Relaxed structures: GeBi2In2Te7

In GeBi2In2Te7, every Te atom was replaced by S or Se. Each began in the structure of GeBi2In2Te7, and the atoms and the lattice relaxed within its symmetry.

GeBi2In2Te7 (P-3m1), relaxed in rev-vdW-DF2 (VASP):
{"group": "P-3m1", "cell": {"a": 4.341, "c": 23.476}, "sites": [["Bi", "2d", "1/3", "2/3", 0.0887], ["Ge", "1b", 0, 0, 0.5], ["In", "2d", "1/3", "2/3", 0.3458], ["Te", "1a", 0, 0, 0], ["Te", "2c", 0, 0, 0.2824], ["Te", "2d", "1/3", "2/3", 0.5697], ["Te", "2d", "1/3", "2/3", 0.8355]]}
